Relaxed structures: NiAl

A uniaxial stress strained NiAl along [1-100]. Positive strain is tensile. Indices refer to the conventional cell of the ordered crystal (R-3m). On the cubic axes of the simpler crystal in which Al and Ni aren't told apart, [1-100] is of the type <211>. The atoms and the rest of the lattice relaxed, so that the only stress is the imposed one.

NiAl (R-3m), -1.6% uniaxial strain along [1-100], relaxed in PBEsol (VASP):
{"group": "C2/m", "cell": {"a": 4.603, "b": 2.727, "c": 4.139, "beta": 110.91}, "sites": [["Al", "2d", 0, 0.5, 0.5], ["Ni", "2a", 0, 0, 0]]}

NiAl (R-3m), -0.8% uniaxial strain along [1-100], relaxed in PBEsol (VASP):
{"group": "C2/m", "cell": {"a": 4.641, "b": 2.713, "c": 4.152, "beta": 111.46}, "sites": [["Al", "2d", 0, 0.5, 0.5], ["Ni", "2a", 0, 0, 0]]}

NiAl (R-3m), +0.8% uniaxial strain along [1-100], relaxed in PBEsol (VASP):
{"group": "C2/m", "cell": {"a": 4.715, "b": 2.69, "c": 4.174, "beta": 112.47}, "sites": [["Al", "2d", 0, 0.5, 0.5], ["Ni", "2a", 0, 0, 0]]}

NiAl (R-3m), +1.6% uniaxial strain along [1-100], relaxed in PBEsol (VASP):
{"group": "C2/m", "cell": {"a": 4.753, "b": 2.682, "c": 4.181, "beta": 112.89}, "sites": [["Al", "2d", 0, 0.5, 0.5], ["Ni", "2a", 0, 0, 0]]}

NiAl (R-3m), +1.6% uniaxial strain along [1-100], other dimensions held, relaxed in PBEsol (VASP):
{"group": "C2/m", "cell": {"a": 4.753, "b": 2.701, "c": 4.173, "beta": 112.31}, "sites": [["Al", "2d", 0, 0.5, 0.5], ["Ni", "2a", 0, 0, 0]]}
